CdZrNi2In (Cmmm)

CdZrNi2In was modelled from MgZrNi2In (Cmmm; itself made from Sc2Ni2In by substitution) by replacing Mg by Cd.

Method
PBEsol: plane-wave DFT, gave the structure
PET-OMat-S: machine-learned potential, relaxed for itself
r2SCAN: meta-GGA DFT, relaxed for itself

Computing times, on virtual CPUs of a shared Intel Xeon (Granite Rapids) server
Method | k-points | One run
PBEsol | 5×5×10 | 1.8 min on 1 CPU
r2SCAN | 5×5×10 | 2.7 min on 1 CPU
PET-OMat-S | n/a | under 1 s on 1 CPU
One run is the wall time to compute the 10-atom cell from scratch, at fixed geometry with those k-points, plus any analysis of its bands, orbitals and charges, which differs between methods.

A machine-learned potential finds that this structure, once disturbed, distorts and gains at least 8 meV per atom. The density of states is a broadened average over interpolated bands, and can be 20% or more from the value at the Fermi level itself. The properties listed below are for a state with no moment on Ni.

Structure
The crystal is orthorhombic (Cmmm). Its primitive cell in POSCAR format:
CdZrNi2In
1.0
4.7677 -4.9192 0
4.7677 4.9192 0
0 0 3.5409
Cd Ni Zr In
2 4 2 2
Direct
0.3296 0.6704 0.5
0.6704 0.3296 0.5
0.1233 0.8767 0
0.6275 0.6275 0
0.3725 0.3725 0
0.8767 0.1233 0
0.8299 0.8299 0.5
0.1701 0.1701 0.5
0 0.5 0
0.5 0 0

Properties
Method | Formation energy (eV/atom) | Volume per atom (Å³) | Bulk modulus (GPa) | Density of states within 0.4 eV of E_F (states/eV per atom)
PBEsol | −0.232 | 16.61 | n/a | 0.62
PET-OMat-S | −0.222 | 17.37 | 104 | n/a
r2SCAN | −0.217 | 16.98 | n/a | 0.58

It has no band gap in PBEsol, and the states at the Fermi level are mainly Ni d and Zr d.

Stability
At 0 K, PET-OMat-S finds it unstable, with imaginary vibration in a supercell of 40 atoms (down to 53i cm⁻¹).